Relaxed structures: Li2PbMgP2O8

A uniaxial stress strained Li2PbMgP2O8 along [11-20]. Positive strain is tensile. Indices refer to the conventional cell of the ordered crystal (P-3). The atoms and the rest of the lattice relaxed, so that the only stress is the imposed one.

Li2PbMgP2O8 (P-3), -1.6% uniaxial strain along [11-20], relaxed in PBE (Quantum ESPRESSO):
{"group": "P-1", "cell": {"a": 4.977, "b": 5.058, "c": 7.094, "alpha": 90.02, "beta": 90.2, "gamma": 119.47}, "sites": [["Li", "2i", 0.335, 0.6685, 0.7517], ["Mg", "1a", 0, 0, 0], ["O", "2i", 0.0608, 0.3581, 0.1852], ["O", "2i", 0.2977, 0.9394, 0.1829], ["O", "2i", 0.3357, 0.671, 0.4734], ["O", "2i", 0.3527, 0.2978, 0.8152], ["P", "2i", 0.3343, 0.667, 0.2546], ["Pb", "1b", 0, 0, 0.5]]}

Li2PbMgP2O8 (P-3), -0.8% uniaxial strain along [11-20], relaxed in PBE (Quantum ESPRESSO):
{"group": "P-1", "cell": {"a": 5.017, "b": 5.057, "c": 7.079, "alpha": 90.01, "beta": 90.1, "gamma": 119.74}, "sites": [["Li", "2i", 0.3341, 0.6676, 0.7525], ["Mg", "1a", 0, 0, 0], ["O", "2i", 0.0608, 0.3576, 0.1848], ["O", "2i", 0.2969, 0.9393, 0.1836], ["O", "2i", 0.3345, 0.6689, 0.4741], ["O", "2i", 0.355, 0.297, 0.8155], ["P", "2i", 0.3338, 0.6669, 0.2549], ["Pb", "1b", 0, 0, 0.5]]}

Li2PbMgP2O8 (P-3), +0.8% uniaxial strain along [11-20], relaxed in PBE (Quantum ESPRESSO):
{"group": "P-1", "cell": {"a": 5.059, "b": 5.059, "c": 7.049, "alpha": 90.0, "beta": 89.89, "gamma": 60.52}, "sites": [["Li", "2i", 0.3326, 0.3332, 0.7542], ["Mg", "1a", 0, 0, 0], ["O", "2i", 0.0612, 0.2955, 0.1838], ["O", "2i", 0.2956, 0.6432, 0.1851], ["O", "2i", 0.332, 0.3323, 0.4754], ["O", "2i", 0.3592, 0.9362, 0.8159], ["P", "2i", 0.3329, 0.3335, 0.2554], ["Pb", "1b", 0, 0, 0.5]]}

Li2PbMgP2O8 (P-3), +1.6% uniaxial strain along [11-20], relaxed in PBE (Quantum ESPRESSO):
{"group": "P-1", "cell": {"a": 5.06, "b": 5.061, "c": 7.035, "alpha": 90.23, "beta": 90.0, "gamma": 118.98}, "sites": [["Li", "2i", 0.3331, 0.668, 0.7549], ["Mg", "1a", 0, 0, 0], ["O", "2i", 0.0666, 0.3611, 0.184], ["O", "2i", 0.2948, 0.9384, 0.1833], ["O", "2i", 0.3314, 0.6693, 0.476], ["O", "2i", 0.3565, 0.2951, 0.8141], ["P", "2i", 0.3337, 0.6674, 0.2556], ["Pb", "1b", 0, 0, 0.5]]}

Li2PbMgP2O8 (P-3), +1.6% uniaxial strain along [11-20], other dimensions held, relaxed in PBE (Quantum ESPRESSO):
{"group": "P-1", "cell": {"a": 5.078, "b": 5.078, "c": 7.064, "alpha": 90.0, "beta": 90.0, "gamma": 119.21}, "sites": [["Li", "2i", 0.333, 0.6674, 0.7539], ["Mg", "1a", 0, 0, 0], ["O", "2i", 0.0668, 0.361, 0.1847], ["O", "2i", 0.2943, 0.9377, 0.1837], ["O", "2i", 0.3317, 0.6684, 0.4753], ["O", "2i", 0.357, 0.2943, 0.8141], ["P", "2i", 0.3336, 0.6674, 0.2557], ["Pb", "1b", 0, 0, 0.5]]}
